Hf2Zn2Ga (P4/mbm)

The starting structure is a calculated one from the Alexandria database (agm003028627).

We optimised the atoms and lattice with plane-wave r2SCAN in VASP, keeping the symmetry. We then ran BLYP (VASP) on the result. For comparison we relaxed it with PBEsol (GPAW) and the machine-learned potential SevenNet-l3i5.

Computing times, on virtual CPUs of a shared Intel Xeon server
Method | k-points | One run
r2SCAN (VASP) | 5×5×8 | not given
r2SCAN (GPAW) | 5×5×8 | 3.1 min on 8 CPUs
PBEsol (GPAW) | 5×5×8 | 2.5 min on 4 CPUs
BLYP (VASP) | 5×5×8 | not given
OFR2 (VASP) | 5×5×8 | not given
SevenNet-l3i5 | n/a | under 1 s on 1 CPU
One run is the wall time to compute the 10-atom cell from scratch, at fixed geometry with those k-points, plus any analysis of its bands, orbitals and charges, which differs between methods.

The density of states is a broadened average over interpolated bands, and can be 20% or more from the value at the Fermi level itself.

The crystal is tetragonal, P4/mbm (No. 127), with a = 6.441 Å, c = 4.151 Å. Its sites are Zn 4h (0.132, 0.368, 1/2); Ga 2b (0, 0, 1/2); Hf 4g (0.332, 0.168, 0).

At 0 K, PBEsol finds no imaginary vibration at the zone centre.

Property | r2SCAN | PBEsol | SevenNet-l3i5 | BLYP
Formation energy (eV/atom) | −0.330 | −0.307 | −0.282 | n/a
Volume per atom (Å³) | 17.22 | 17.06 | 17.49 | n/a
Bulk modulus (GPa) | n/a | n/a | 122 | n/a
Density of states at E_F (states/eV per atom) | 0.41 | 0.47 | n/a | 0.49
Highest phonon at Γ (cm⁻¹) | n/a | 254 | 276 | n/a

It has no band gap in r2SCAN, and the states at the Fermi level are mainly Hf d.